Monoclinic Al2InNP2 from first principles

Al2InNP2 was derived from In3NP2 (Pm; itself made from InP by substitution) by replacing 66.7% of the In by Al in an ordered pattern.

Method
We optimised the atoms and lattice with plane-wave r2SCAN in VASP, keeping the symmetry. We then ran the hybrid PBE0 (VASP) on the result. For comparison we relaxed it with PBEsol (Quantum ESPRESSO).

Computing times, on virtual CPUs of a shared Intel Xeon server
Method | k-points | One run
r2SCAN (VASP) | 4×6×3 | not given
r2SCAN (GPAW) | 4×6×3 | 23 min on 8 CPUs
PBEsol (Quantum ESPRESSO) | 4×6×3 | not given
TPSS (VASP) | 4×6×3 | not given
PBE0 (VASP) | 2×3×2 | not given
One run is the wall time to compute the 12-atom cell from scratch, at fixed geometry with those k-points, plus any analysis of its bands, orbitals and charges, which differs between methods.

The formation energy's elemental references include orthorhombic P.

Properties
Band gap (eV): r2SCAN gives 0.51, PBE0 gives 1.67, PBEsol gives 0.12
Formation energy (eV/atom): r2SCAN gives −0.590, PBEsol gives −0.449
Volume per atom (Å³): r2SCAN gives 18.25, PBEsol gives 18.15
Harmonic-mean electron mass (m_e): r2SCAN gives 0.191

In r2SCAN the gap is indirect; the valence edge is mainly P p.

Stability
At 0 K, the machine-learned potential MACE-MPA-0 finds no imaginary vibration in a supercell of 48 atoms. Its r2SCAN energy of mixing from In3NP2 and Al3NP2 in the Pm structure is +22 meV/atom.

Structure
The crystal is monoclinic, Pm (No. 6), with a = 6.441 Å, b = 3.712 Å, c = 9.161 Å, β = 91.0°. Its sites are N 1a (0.320, 0, 0.922), 1b (0.520, 1/2, 0.250); P 1a (0.989, 0, 0.234), 1a (0.641, 0, 0.569), 1b (0.174, 1/2, 0.612), 1b (0.843, 1/2, 0.906); Al 1a (0.040, 0, 0.982), 1a (0.632, 0, 0.307), 1a (0.335, 0, 0.714), 1b (0.822, 1/2, 0.653); In 1b (0.481, 1/2, 0.010), 1b (0.202, 1/2, 0.340).